Ca3VO4F (I4/mcm)

The starting structure is that of Sr3AlO4F (I4/mcm), with Al replaced by V, and Sr replaced by Ca.

Method
VASP relaxed the atoms and the lattice in PBE+U, with PBE PAW potentials (O, F, Ca_pv, V_pv), a 520 eV cutoff, Gaussian smearing of 0.05 eV, U = 3.25 eV on V d and 5×5×5 k-points along the computed cell's own vectors. r2SCAN was run once at that geometry, with no U, from the same starting spins. The spins are collinear and spin–orbit coupling is left out, so no moment has an orbital part. An atom's moment is the part within a sphere round it, so the atoms' moments needn't add up to the cell's. In a test, such moments on V to Ni lay typically 0.2 to 0.4 μB from measured ordered moments. In a test, a search of spin orders like the one below ended with antiparallel spins for three in four known antiferromagnets, and with parallel ones for seven in eight ferromagnets.

Computing times, on virtual CPUs of a shared server
Method | k-points | Work | Runs | Total CPU time
PBE+U (VASP) | 5×5×5 | 1 cell of 18 atoms, relaxed | 3 | 71 min
r2SCAN (VASP) | 5×5×5 | 1 cell of 18 atoms, fixed geometry | 1 | 2 h
A total includes any relaxation, mostly from another method's geometry, and further runs for band edges, spin states, other properties or references, whose cells and meshes can differ.

A machine-learned potential finds that the relaxed structure, once disturbed, distorts and gains about 13 meV per atom or more. The PBE+U formation energy is against the pure elements, each relaxed by the same method but with no U on V. It includes the fitted corrections of Wang et al. (2021) that the Materials Project uses: −0.687 eV for each O, −0.462 eV for each F and −1.700 eV for each V. In a test on known compounds, such values lay typically 0.05 eV per atom from measured enthalpies, and over 0.18 in one case of ten. It doesn't show whether the crystal is stable against other compounds.

Structure
The crystal is tetragonal, I4/mcm (No. 140), with a = 6.429 Å, c = 11.454 Å. These and the sites are of the conventional cell, and the computed one has 18 atoms.

Element | Site | Position | Spin moment in PBE+U (μB) | Spin moment in r2SCAN (μB)
O | 16l | 0.3434, 0.1566, 0.1387 | 0.00 | 0.01
F | 4c | 0, 0, 0 | 0.00 | 0.00
Ca | 8h | 0.1680, 0.3320, 0 | 0.01 | 0.02
Ca | 4a | 0, 0, 1/4 | 0.01 | 0.02
V | 4b | 0, 1/2, 1/4 | 1.80 | 1.72

Results
Net spin moment of the 18-atom cell: PBE+U gives 4.00 μB, r2SCAN gives 4.00 μB
Formation energy: PBE+U gives −3.137 eV/atom
Volume: PBE+U gives 13.15 Å³ per atom

In PBE+U the state given has parallel spins, and a gap at the computed k-points. Its spins started with sizes of 3 μB on V. The crystal was first relaxed from a start with parallel spins, and one other pattern of signs was then tried at that geometry. The first state is the one given. The other had antiparallel spins that cancel, and lay within 1 meV per atom of V of it, above or below. So small a difference leaves the true order open. The relaxation kept the symmetry of the atoms and their starting spins. Any distortions of under 0.02 Å were then averaged out.